Relaxed structures: Ag2GaAlS4

In Ag2GaAlS4, one Ga atom in 5 was replaced by Co or Cd. All runs used one cell of 40 atoms, in which the atoms and the lattice relaxed.

Co substituting for Ga in Ag2GaAlS4 (I-4), 1 in 5, spin-polarized, relaxed in PBEsol:
{"group": "I-4", "cell": {"a": 12.576, "c": 10.445}, "sites": [["Ag", "2b", 0, 0, 0.5], ["Ag", "2c", 0, 0.5, 0.25], ["Ag", "8g", 0.1, 0.2966, 0.0023], ["Ag", "8g", 0.1021, 0.8052, 0.7533], ["Al", "2d", 0, 0.5, 0.75], ["Al", "8g", 0.0986, 0.7995, 0.2489], ["Co", "2a", 0, 0, 0], ["Ga", "8g", 0.0995, 0.3, 0.5014], ["S", "8g", 0.0326, 0.1401, 0.1214], ["S", "8g", 0.0445, 0.6634, 0.3753], ["S", "8g", 0.0559, 0.6373, 0.8734], ["S", "8g", 0.0636, 0.1561, 0.6278], ["S", "8g", 0.2364, 0.7427, 0.1261]]}

Cd substituting for Ga in Ag2GaAlS4 (I-4), 1 in 5, relaxed in PBEsol:
{"group": "I-4", "cell": {"a": 12.626, "c": 10.558}, "sites": [["Ag", "2b", 0, 0, 0.5], ["Ag", "2c", 0, 0.5, 0.25], ["Ag", "8g", 0.0963, 0.299, 0.9979], ["Ag", "8g", 0.1012, 0.7981, 0.7379], ["Al", "2d", 0, 0.5, 0.75], ["Al", "8g", 0.0957, 0.7953, 0.2549], ["Cd", "2a", 0, 0, 0], ["Ga", "8g", 0.1025, 0.3012, 0.5016], ["S", "8g", 0.0425, 0.1532, 0.1392], ["S", "8g", 0.043, 0.6595, 0.3814], ["S", "8g", 0.0568, 0.6383, 0.8694], ["S", "8g", 0.0673, 0.1561, 0.6245], ["S", "8g", 0.2312, 0.7465, 0.124]]}
